Relaxed structures: Mg3SeTe2

In Mg3SeTe2, a fraction x of the Se atoms was replaced by S. Every composition used one cell of 12 atoms with 2 of these sites, and the atoms and the lattice relaxed.

Mg6SeSTe4 (Cm), relaxed in PBEsol (VASP):
{"group": "Cm", "cell": {"a": 20.979, "b": 4.046, "c": 7.01, "beta": 109.38}, "sites": [["Mg", "2a", 0.0856, 0, 0.2476], ["Mg", "2a", 0.0884, 0.5, 0.7586], ["Mg", "2a", 0.2474, 0, 0.7133], ["Mg", "2a", 0.257, 0.5, 0.2887], ["Mg", "2a", 0.4104, 0.5, 0.7349], ["Mg", "2a", 0.4112, 0, 0.2574], ["S", "2a", 0.332, 0, 0.502], ["Se", "2a", 0.1676, 0.5, 0.4962], ["Te", "2a", 0.0005, 0, 0.5013], ["Te", "2a", 0.1727, 0, 0.009], ["Te", "2a", 0.3296, 0.5, 0.9941], ["Te", "2a", 0.4976, 0, 0.9969]]}

Mg3STe2 (C2/m), relaxed in PBEsol (VASP):
{"group": "C2/m", "cell": {"a": 20.829, "b": 4.016, "c": 6.966, "beta": 109.37}, "sites": [["Mg", "4i", 0.0887, 0, 0.2581], ["Mg", "4i", 0.0897, 0.5, 0.7503], ["Mg", "4i", 0.2441, 0, 0.7048], ["S", "4i", 0.1689, 0.5, 0.4969], ["Te", "2b", 0, 0.5, 0], ["Te", "2c", 0, 0, 0.5], ["Te", "4i", 0.1724, 0, 0.0089]]}
